CuGaBr4 (C2/m)

The starting structure is that of CdCl2 (R-3m), with Cl replaced by Br and Cd replaced by equal parts of Cu and Ga in one ordered arrangement.

Structure relaxed by PBE+D3(BJ) in the program Quantum ESPRESSO. Also run on that structure: the hybrid HSE06 (VASP). Relaxed separately: the machine-learned potential SevenNet-l3i5+D3(BJ).

Computing times, on virtual CPUs of a shared server
Method | k-points | One run
PBE+D3(BJ) (Quantum ESPRESSO) | 7×7×4 | 2.6 min on 8 CPUs
r2SCAN (VASP) | 7×7×4 | not given
HSE06 (VASP) | 4×4×2 | not given
SevenNet-l3i5+D3(BJ) | n/a | under 1 s on 1 CPU
One run is the wall time to compute the 6-atom cell from scratch, at fixed geometry with those k-points, plus any analysis of its bands, orbitals and charges, which differs between methods.

A machine-learned potential finds that this structure, once disturbed, distorts and gains at least 12 meV per atom. The formation energy's elemental references include the Br2 molecule.

The crystal is monoclinic, C2/m (No. 12), with a = 12.468 Å, b = 3.758 Å, c = 6.477 Å, β = 101.3°. Its sites are Cu 2a (0, 0, 0); Ga 2d (0, 1/2, 1/2); Br 4i (0.1224, 0, 0.380), 4i (0.3830, 0, 0.141). Ga has 6 Br at 2.49 to 2.63 Å; Cu has 6 Br at 2.63 to 2.65 Å.

Property | PBE+D3(BJ) | HSE06 | SevenNet-l3i5+D3(BJ)
Band gap (eV) | 0.36 | 1.66 | n/a
Formation energy (eV/atom) | −0.733 | n/a | −0.737
Volume per atom (Å³) | 24.80 | n/a | 24.98
Highest TO phonon at Γ (cm⁻¹) | n/a | n/a | 207

In PBE+D3(BJ) the gap is indirect; the valence edge is mainly Cu d and Br p; the conduction edge is mainly Ga s and Br p. Local-orbital LDA in the program SIESTA disagrees on the formation energy, giving −1.041 eV/atom.

At 0 K, local-orbital LDA in the program SIESTA finds no imaginary vibration at the zone centre, though SevenNet-l3i5+D3(BJ) finds it unstable against strain.